Relaxed structures: Cu3AsSe4

In Cu3AsSe4, one Cu atom in 12 (site 2 of 2) was replaced by Ru or Ir. All runs used one cell of 32 atoms, in which the atoms and the lattice relaxed.

Cu3AsSe4 (I-42m), relaxed in N12 (VASP):
{"group": "I-42m", "cell": {"a": 5.548, "c": 11.003}, "sites": [["As", "2b", 0, 0, 0.5], ["Cu", "2a", 0, 0, 0], ["Cu", "4d", 0, 0.5, 0.25], ["Se", "8i", 0.2489, 0.2489, 0.8719]]}

Ru substituting for Cu (site 2 of 2) in Cu3AsSe4 (I-42m), 1 in 12, relaxed in r2SCAN (our DFT code):
{"group": "I-4", "cell": {"a": 7.872, "c": 22.428}, "sites": [["As", "8g", 0.2398, 0.2527, 0.6253], ["Cu", "2b", 0, 0, 0.5], ["Cu", "2c", 0, 0.5, 0.25], ["Cu", "2d", 0, 0.5, 0.75], ["Cu", "4e", 0, 0, 0.2447], ["Cu", "4f", 0, 0.5, 0.0043], ["Cu", "8g", 0.2443, 0.2522, 0.3719], ["Ru", "2a", 0, 0, 0], ["Se", "8g", 0.0024, 0.2458, 0.4367], ["Se", "8g", 0.0051, 0.2552, 0.1881], ["Se", "8g", 0.0088, 0.7548, 0.6922], ["Se", "8g", 0.0333, 0.2492, 0.9448]]}

Ru substituting for Cu (site 2 of 2) in Cu3AsSe4 (I-42m), 1 in 12, relaxed in PBEsol (our DFT code):
{"group": "I-4", "cell": {"a": 7.817, "c": 22.217}, "sites": [["As", "8g", 0.2396, 0.254, 0.6249], ["Cu", "2b", 0, 0, 0.5], ["Cu", "2c", 0, 0.5, 0.25], ["Cu", "2d", 0, 0.5, 0.75], ["Cu", "4e", 0, 0, 0.2447], ["Cu", "4f", 0, 0.5, 0.0034], ["Cu", "8g", 0.2425, 0.2517, 0.3718], ["Ru", "2a", 0, 0, 0], ["Se", "8g", 0.0028, 0.255, 0.1883], ["Se", "8g", 0.0047, 0.2465, 0.438], ["Se", "8g", 0.0111, 0.7548, 0.6928], ["Se", "8g", 0.0333, 0.2493, 0.9442]]}

Ru substituting for Cu (site 2 of 2) in Cu3AsSe4 (I-42m), 1 in 12, relaxed in N12 (VASP):
{"group": "I-4", "cell": {"a": 7.853, "c": 22.281}, "sites": [["As", "8g", 0.2412, 0.2523, 0.6256], ["Cu", "2b", 0, 0, 0.5], ["Cu", "2c", 0, 0.5, 0.25], ["Cu", "2d", 0, 0.5, 0.75], ["Cu", "4e", 0, 0, 0.2456], ["Cu", "4f", 0, 0.5, 0.0045], ["Cu", "8g", 0.2435, 0.2528, 0.3724], ["Ru", "2a", 0, 0, 0], ["Se", "8g", 0.0005, 0.7541, 0.4368], ["Se", "8g", 0.006, 0.2544, 0.188], ["Se", "8g", 0.007, 0.7539, 0.6913], ["Se", "8g", 0.027, 0.2483, 0.9439]]}

Ru substituting for Cu (site 2 of 2) in Cu3AsSe4 (I-42m), 1 in 12, relaxed in HSE06 (our DFT code):
{"group": "I-4", "cell": {"a": 7.933, "c": 22.293}, "sites": [["As", "8g", 0.2427, 0.2516, 0.625], ["Cu", "2b", 0, 0, 0.5], ["Cu", "2c", 0, 0.5, 0.25], ["Cu", "2d", 0, 0.5, 0.75], ["Cu", "4e", 0, 0, 0.2473], ["Cu", "4f", 0, 0.5, 0.0047], ["Cu", "8g", 0.2444, 0.7452, 0.1273], ["Ru", "2a", 0, 0, 0], ["Se", "8g", 0.0025, 0.752, 0.6894], ["Se", "8g", 0.0039, 0.7539, 0.4365], ["Se", "8g", 0.0109, 0.2528, 0.1878], ["Se", "8g", 0.0194, 0.2468, 0.944]]}

Ir substituting for Cu (site 2 of 2) in Cu3AsSe4 (I-42m), 1 in 12, relaxed in r2SCAN (our DFT code):
{"group": "I-4", "cell": {"a": 7.879, "c": 22.396}, "sites": [["As", "8g", 0.2406, 0.2506, 0.625], ["Cu", "2b", 0, 0, 0.5], ["Cu", "2c", 0, 0.5, 0.25], ["Cu", "2d", 0, 0.5, 0.75], ["Cu", "4e", 0, 0, 0.2454], ["Cu", "4f", 0, 0.5, 0.003], ["Cu", "8g", 0.2427, 0.2511, 0.372], ["Ir", "2a", 0, 0, 0], ["Se", "8g", 0.0043, 0.2467, 0.4377], ["Se", "8g", 0.0052, 0.2544, 0.1879], ["Se", "8g", 0.0076, 0.7542, 0.692], ["Se", "8g", 0.0321, 0.2501, 0.9437]]}

Ir substituting for Cu (site 2 of 2) in Cu3AsSe4 (I-42m), 1 in 12, relaxed in PBEsol (our DFT code):
{"group": "I-4", "cell": {"a": 7.827, "c": 22.18}, "sites": [["As", "8g", 0.2417, 0.2516, 0.6246], ["Cu", "2b", 0, 0, 0.5], ["Cu", "2c", 0, 0.5, 0.25], ["Cu", "2d", 0, 0.5, 0.75], ["Cu", "4e", 0, 0, 0.2458], ["Cu", "4f", 0, 0.5, 0.0023], ["Cu", "8g", 0.2413, 0.2507, 0.3718], ["Ir", "2a", 0, 0, 0], ["Se", "8g", 0.0018, 0.2539, 0.1885], ["Se", "8g", 0.0067, 0.2474, 0.4389], ["Se", "8g", 0.0093, 0.7538, 0.6924], ["Se", "8g", 0.0316, 0.2508, 0.943]]}

Ir substituting for Cu (site 2 of 2) in Cu3AsSe4 (I-42m), 1 in 12, relaxed in N12 (VASP):
{"group": "I-4", "cell": {"a": 7.853, "c": 22.288}, "sites": [["As", "8g", 0.2417, 0.2503, 0.6254], ["Cu", "2b", 0, 0, 0.5], ["Cu", "2c", 0, 0.5, 0.25], ["Cu", "2d", 0, 0.5, 0.75], ["Cu", "4e", 0, 0, 0.2461], ["Cu", "4f", 0, 0.5, 0.0031], ["Cu", "8g", 0.2416, 0.2517, 0.3724], ["Ir", "2a", 0, 0, 0], ["Se", "8g", 0.0011, 0.247, 0.4377], ["Se", "8g", 0.006, 0.7535, 0.6912], ["Se", "8g", 0.0061, 0.2537, 0.1879], ["Se", "8g", 0.0261, 0.249, 0.9427]]}

Ir substituting for Cu (site 2 of 2) in Cu3AsSe4 (I-42m), 1 in 12, relaxed in HSE06 (our DFT code):
{"group": "I-4", "cell": {"a": 7.949, "c": 22.202}, "sites": [["As", "8g", 0.2432, 0.2501, 0.6243], ["Cu", "2b", 0, 0, 0.5], ["Cu", "2c", 0, 0.5, 0.25], ["Cu", "2d", 0, 0.5, 0.75], ["Cu", "4e", 0, 0, 0.248], ["Cu", "4f", 0, 0.5, 0.0038], ["Cu", "8g", 0.2441, 0.2548, 0.3725], ["Ir", "2a", 0, 0, 0], ["Se", "8g", 0.0007, 0.7514, 0.6892], ["Se", "8g", 0.0015, 0.7534, 0.4371], ["Se", "8g", 0.0116, 0.2519, 0.1877], ["Se", "8g", 0.0186, 0.2483, 0.9432]]}
